Relaxed structures: Ga4As3N

In Ga4As3N, every Ga atom was replaced by Al or In. Each began in the structure of Ga4As3N, and the atoms and the lattice relaxed within its symmetry.

Al4As3N (P-43m), held on the lattice of Ga4As3N, relaxed in PBEsol (Quantum ESPRESSO):
{"group": "P-43m", "cell": {"a": 5.369}, "sites": [["Al", "4e", 0.2826, 0.2826, 0.7174], ["As", "3d", 0, 0, 0.5], ["N", "1b", 0.5, 0.5, 0.5]]}
